Na3IrMn2O6 (C2/m)

The starting structure is that of Na3IrCd2O6 (C2/m), with Cd replaced by Mn.

Method
VASP relaxed the atoms and the lattice in PBE+U, with PBE PAW potentials (O, Na_pv, Mn_pv, Ir), a 520 eV cutoff, Gaussian smearing of 0.05 eV, U = 3.9 eV on Mn d and 5×5×4 k-points along the computed cell's own vectors. r2SCAN was run once at that geometry, with no U, from the same starting spins. The spins are collinear and spin–orbit coupling is left out, so no moment has an orbital part. An atom's moment is the part within a sphere round it, so the atoms' moments needn't add up to the cell's. In a test, such moments on V to Ni lay typically 0.2 to 0.4 μB from measured ordered moments. In a test, a search of spin orders like the one below ended with antiparallel spins for three in four known antiferromagnets, and with parallel ones for seven in eight ferromagnets.

Computing times, on virtual CPUs of a shared Intel Xeon server
Method | k-points | Work | Runs | Total CPU time
PBE+U (VASP) | 5×5×4 | 1 cell of 12 atoms, relaxed | 13 | 3.9 h
r2SCAN (VASP) | 5×5×4 | 1 cell of 12 atoms, fixed geometry | 1 | 16 min
A total includes any relaxation, mostly from another method's geometry, and further runs for band edges, spin states, other properties or references, whose cells and meshes can differ.

In a metal, r2SCAN tends to overstate moments. The PBE+U formation energy is against the pure elements, each relaxed by the same method but with no U on Mn. It includes the fitted corrections of Wang et al. (2021) that the Materials Project uses: −0.687 eV for each O and −1.668 eV for each Mn. In a test on known compounds, such values lay typically 0.05 eV per atom from measured enthalpies, and over 0.18 in one case of ten. It doesn't show whether the crystal is stable against other compounds.

Structure
The crystal is monoclinic (C2/m). Its 12-atom cell in POSCAR format:
Na3IrMn2O6
1.0
2.7495 -4.726 0.0065
2.7495 4.726 0.0065
-1.8766 0 5.3582
O Na Mn Ir
6 3 2 1
Direct
0.249 0.249 0.8008
0.751 0.751 0.1992
0.933 0.6153 0.7934
0.3847 0.067 0.2066
0.6153 0.933 0.7934
0.067 0.3847 0.2066
0.5 0.5 0.5
0.8329 0.1671 0.5
0.1671 0.8329 0.5
0.6675 0.3325 0
0.3325 0.6675 0
0 0 0

Spin moments in μB, in the same order of atoms:
PBE+U: −0.08 −0.08 −0.05 −0.05 −0.05 −0.05 0.00 0.00 0.00 4.43 4.43 −0.76
r2SCAN: −0.04 −0.04 −0.01 −0.01 −0.01 −0.01 0.00 0.00 0.00 4.20 4.20 −0.58

Results
Property | Method and value
Net spin moment of the 12-atom cell | PBE+U gives 8.00 μB, r2SCAN gives 8.00 μB
Formation energy | PBE+U gives −1.782 eV/atom
Volume | PBE+U gives 11.61 Å³ per atom

In PBE+U the state given has antiparallel spins that don't cancel, and no gap or one of under 0.1 eV. Its spins started with sizes of 5 μB on Mn and 1 μB on Ir. The crystal was first relaxed from a start with parallel spins, and two other patterns of signs were then tried at that geometry. The first state is the one given. The nearest other had antiparallel spins that cancel, and lay 4 meV per atom of Ir or Mn above it. So small a difference leaves the true order open. The relaxation kept the symmetry of the atoms and their starting spins. Any distortions of under 0.02 Å were then averaged out.